Relaxed structures: RuCoNi2Si8

Biaxial strain was applied to RuCoNi2Si8 in the (001) plane. Positive strain is tensile. Indices refer to the conventional cell of the ordered crystal (Cmmm). On the tetragonal axes of the simpler crystal in which Co and Ru aren't told apart, (001) is of the type {100}. The atoms and the rest of the lattice relaxed, so that the only stress is the imposed one.

RuCoNi2Si8 (Cmmm), relaxed in r2SCAN (VASP):
{"group": "Cmmm", "cell": {"a": 7.693, "b": 10.876, "c": 3.801}, "sites": [["Co", "2c", 0, 0.5, 0.5], ["Ni", "4e", 0.25, 0.25, 0], ["Ru", "2d", 0, 0, 0.5], ["Si", "4i", 0, 0.1337, 0], ["Si", "4i", 0, 0.3771, 0], ["Si", "8q", 0.2421, 0.3741, 0.5]]}

RuCoNi2Si8 (Cmmm), +0.75% biaxial strain in the (001) plane, relaxed in PBE (VASP):
{"group": "Cmmm", "cell": {"a": 7.83, "b": 11.051, "c": 3.812}, "sites": [["Co", "2c", 0, 0.5, 0.5], ["Ni", "4e", 0.25, 0.25, 0], ["Ru", "2d", 0, 0, 0.5], ["Si", "4i", 0, 0.1347, 0], ["Si", "4i", 0, 0.376, 0], ["Si", "8q", 0.2426, 0.3754, 0.5]]}

RuCoNi2Si8 (Cmmm), +0.75% biaxial strain in the (001) plane, relaxed in r2SCAN (VASP):
{"group": "Cmmm", "cell": {"a": 7.751, "b": 10.958, "c": 3.775}, "sites": [["Co", "2c", 0, 0.5, 0.5], ["Ni", "4e", 0.25, 0.25, 0], ["Ru", "2d", 0, 0, 0.5], ["Si", "4i", 0, 0.1351, 0], ["Si", "4i", 0, 0.3765, 0], ["Si", "8q", 0.2422, 0.3752, 0.5]]}

RuCoNi2Si8 (Cmmm), +1.5% biaxial strain in the (001) plane, relaxed in PBE (VASP):
{"group": "Cmmm", "cell": {"a": 7.888, "b": 11.133, "c": 3.783}, "sites": [["Co", "2c", 0, 0.5, 0.5], ["Ni", "4e", 0.25, 0.25, 0], ["Ru", "2d", 0, 0, 0.5], ["Si", "4i", 0, 0.1359, 0], ["Si", "4i", 0, 0.3751, 0], ["Si", "8q", 0.2427, 0.3765, 0.5]]}

RuCoNi2Si8 (Cmmm), +1.5% biaxial strain in the (001) plane, relaxed in r2SCAN (VASP):
{"group": "Cmmm", "cell": {"a": 7.809, "b": 11.04, "c": 3.75}, "sites": [["Co", "2c", 0, 0.5, 0.5], ["Ni", "4e", 0.25, 0.25, 0], ["Ru", "2d", 0, 0, 0.5], ["Si", "4i", 0, 0.1363, 0], ["Si", "4i", 0, 0.3758, 0], ["Si", "8q", 0.2424, 0.3763, 0.5]]}

RuCoNi2Si8 (Cmmm), +2.25% biaxial strain in the (001) plane, relaxed in PBE (VASP):
{"group": "Cmmm", "cell": {"a": 7.946, "b": 11.215, "c": 3.755}, "sites": [["Co", "2c", 0, 0.5, 0.5], ["Ni", "4e", 0.25, 0.25, 0], ["Ru", "2d", 0, 0, 0.5], ["Si", "4i", 0, 0.137, 0], ["Si", "4i", 0, 0.3743, 0], ["Si", "8q", 0.2428, 0.3776, 0.5]]}

RuCoNi2Si8 (Cmmm), +2.25% biaxial strain in the (001) plane, relaxed in r2SCAN (VASP):
{"group": "Cmmm", "cell": {"a": 7.867, "b": 11.121, "c": 3.722}, "sites": [["Co", "2c", 0, 0.5, 0.5], ["Ni", "4e", 0.25, 0.25, 0], ["Ru", "2d", 0, 0, 0.5], ["Si", "4i", 0, 0.1375, 0], ["Si", "4i", 0, 0.3748, 0], ["Si", "8q", 0.2425, 0.3773, 0.5]]}

RuCoNi2Si8 (Cmmm), +2.25% biaxial strain in the (001) plane, other dimensions held, relaxed in PBE (VASP):
{"group": "Cmmm", "cell": {"a": 7.946, "b": 11.215, "c": 3.841}, "sites": [["Co", "2c", 0, 0.5, 0.5], ["Ni", "4e", 0.25, 0.25, 0], ["Ru", "2d", 0, 0, 0.5], ["Si", "4i", 0, 0.1347, 0], ["Si", "4i", 0, 0.3755, 0], ["Si", "8q", 0.243, 0.3761, 0.5]]}

RuCoNi2Si8 (Cmmm), +2.25% biaxial strain in the (001) plane, other dimensions held, relaxed in r2SCAN (VASP):
{"group": "Cmmm", "cell": {"a": 7.867, "b": 11.121, "c": 3.801}, "sites": [["Co", "2c", 0, 0.5, 0.5], ["Ni", "4e", 0.25, 0.25, 0], ["Ru", "2d", 0, 0, 0.5], ["Si", "4i", 0, 0.1354, 0], ["Si", "4i", 0, 0.3759, 0], ["Si", "8q", 0.2426, 0.376, 0.5]]}
